Ti4Ag3Au5 (I4mm)

This crystal was modelled from TiAg2 (P4/nmm) by replacing 62.5% of the Ag by Au in an ordered pattern, then rearranging the Au and Ag atoms into a pattern of space group I4mm.

VASP relaxed the cell in r2SCAN, with PBE PAW potentials (Ti_sv, Ag, Au), a 450 eV cutoff, Gaussian smearing of 0.1 eV. That geometry also served for vdW-DF3-opt2 (Quantum ESPRESSO). A copy was also relaxed with PBEsol (VASP).

Computing times, on virtual CPUs of a shared Intel Xeon server
Method | k-points | One run
r2SCAN (VASP) | 8×8×8 | not given
PBEsol (VASP) | 8×8×8 | not given
vdW-DF3-opt2 (Quantum ESPRESSO) | 8×8×8 | 14 min on 12 CPUs
TPSS (VASP) | 8×8×8 | not given
One run is the wall time to compute the 12-atom cell from scratch, at fixed geometry with those k-points, plus any analysis of its bands, orbitals and charges, which differs between methods.

vdW-DF3-opt2 is a nonlocal van der Waals functional of the third generation, whose exchange and kernel were fitted together to molecular dimers. The density of states is a broadened average over interpolated bands, and can be 20% or more from the value at the Fermi level itself. The k-mesh alone can make changes of about 3% in the density of states, so its trend here is hardly resolved.

Formation energy (eV/atom): r2SCAN gives −0.228, PBEsol gives −0.214
Volume per atom (Å³): r2SCAN gives 17.27, PBEsol gives 16.68
Density of states within 0.4 eV of E_F (states/eV per atom): r2SCAN gives 0.40, PBEsol gives 0.43, vdW-DF3-opt2 gives 0.45

It has no band gap in r2SCAN. The machine-learned potential PET-MAD-S 1.6 has no result, as it relaxes the crystal to another structure. The force field EAM has no result, as it relaxes the crystal to another structure.

The crystal is tetragonal (I4mm). Its primitive cell in POSCAR format:
Ti4Ag3Au5
1.0
-3.0535 3.0517 0
-3.0517 -3.0535 0
3.0526 0.0009 11.1168
Ti Au Ag
4 5 3
Direct
0.7901 0.7901 0.0802
0.2901 0.2901 0.0802
0.7092 0.2092 0.9184
0.208 0.708 0.9161
0.9579 0.9579 0.4159
0.4579 0.4579 0.4159
0.1325 0.1325 0.7651
0.6325 0.6325 0.7651
0.3679 0.8679 0.2357
0.544 0.044 0.5879
0.0442 0.5442 0.5883
0.8736 0.3736 0.2472